Trigonal TiCrO3 from first principles

The starting structure is that of Ti2O3 (R-3c), with 1/2 of the Ti replaced by Cr in one ordered arrangement.

Quantum ESPRESSO relaxed the cell in PBE, with GBRV 1.5 ultrasoft PBE pseudopotentials, cutoffs of 40 Ry for the orbitals and 320 Ry for the density, and Gaussian smearing of 0.1 eV. A copy was also relaxed with the machine-learned potential SevenNet-l3i5.

Computing times, on virtual CPUs of a shared server
Method | k-points | One run
PBE (Quantum ESPRESSO) | 7×7×7 | 2.2 min on 8 CPUs
SevenNet-l3i5 | n/a | under 1 s on 1 CPU
One run is the wall time to compute the 10-atom cell from scratch, at fixed geometry with those k-points, plus any analysis of its bands, orbitals and charges, which differs between methods.

A machine-learned potential finds that this structure, once disturbed, distorts and gains at least 9 meV per atom. The density of states is a broadened average over interpolated bands, and can be 20% or more from the value at the Fermi level itself. The orbitals' densities at the program's own Fermi level add up to more than the PBE density of states. Two such values in three are over 10% too low, and some by half. PBE often misses the gap of magnetic compounds like this one. Bulk TiCrO3 was computed with parallel spins. At its relaxed geometry under PBE, the lower of two antiparallel starts ends about 55 meV per magnetic atom higher, and no other order was tried.

Property | Method and value
Formation energy (eV/atom) | PBE gives −2.412
Spin moment per atom (μB) | PBE gives 0.40
Volume per atom (Å³) | PBE gives 10.15, SevenNet-l3i5 gives 11.09
Density of states at E_F (states/eV per atom) | PBE gives 0.28

It has no band gap in PBE, and the states at the Fermi level are mainly Ti d and Cr d.

At 0 K, SevenNet-l3i5 finds it unstable, with imaginary vibration at the zone centre (down to 82i cm⁻¹).

The crystal is trigonal (R32). Its primitive cell in extended XYZ format, in Å:
10
Lattice="2.4957 -1.4409 4.7028 0 2.8818 4.7028 -2.4957 -1.4409 4.7028" pbc="T T T"
O 0.785 -1.36 7.054
O 0.785 1.36 7.054
O -1.571 0 7.054
O 1.734 -0.122 4.703
O -0.761 1.563 4.703
O -0.973 -1.441 4.703
Ti 0 0 8.412
Ti 0 0 5.696
Cr 0 0 12.752
Cr 0 0 1.356